Computed properties of Ti3Co2Ir3 (P-62m)

Ti3Co2Ir3 was modelled from Ti3Co2Cu3 (P-62m) by replacing Cu by Ir.

The DFT code relaxed the cell in r2SCAN, with the DFT code's soft PAW datasets, plane waves to 500 eV, Gaussian smearing of 0.1 eV. A copy was also relaxed with the hybrid HSE06 and PBEsol.

Computing times, on virtual CPUs of a shared Intel Xeon server
Method | k-points | One run
r2SCAN | 7×7×14 | 1.8 min on 1 CPU
PBEsol | 7×7×14 | 90 s on 1 CPU
r2SCAN+rVV10 | 7×7×14 | 93 s on 1 CPU
HSE06 | 6×6×11 | 84 s on 8 CPUs
One run is the wall time to compute the 8-atom cell from scratch, at fixed geometry with those k-points, plus any analysis of its bands, orbitals and charges, which differs between methods.

The properties listed below are for a state with no moment on Co. HSE06 tends to make a metal's bands too wide and its moments too large, so a GGA is often nearer to measurement. The density of states is a broadened average over interpolated bands, and can be 20% or more from the value at the Fermi level itself.

Property | Method and value
Formation energy (eV/atom) | r2SCAN gives −0.537, HSE06 gives −0.465, PBEsol gives −0.556
Volume per atom (Å³) | r2SCAN gives 13.67, HSE06 gives 13.50, PBEsol gives 13.45
Bulk modulus (GPa) | HSE06 gives 253, PBEsol gives 248
Density of states at E_F (states/eV per atom) | r2SCAN gives 0.82, HSE06 gives 0.55, PBEsol gives 0.94
Shear modulus (GPa) | HSE06 gives 83, PBEsol gives 87

It has no band gap in r2SCAN, and the states at the Fermi level are mainly Ir d, Co d and Ti d. It has none in HSE06 either. The machine-learned potential PET-OMat-S disagrees on the shear modulus, giving 36 GPa.

At 0 K, r2SCAN finds no imaginary vibration at the zone centre, though the machine-learned potential PET-OMat-S finds it unstable, with imaginary vibration in a supercell of 16 atoms (down to 29i cm⁻¹).

The crystal is hexagonal (P-62m). Its primitive cell in extended XYZ format, in Å:
8
Lattice="6.59 0 0 -3.295 5.7071 0 0 0 2.9071" pbc="T T T"
Ti -1.947 3.372 0
Ti 3.894 0 0
Ti 1.348 2.335 0
Co 3.295 1.902 1.454
Co 0 3.805 1.454
Ir -0.782 1.354 1.454
Ir 1.564 0 1.454
Ir 2.513 4.353 1.454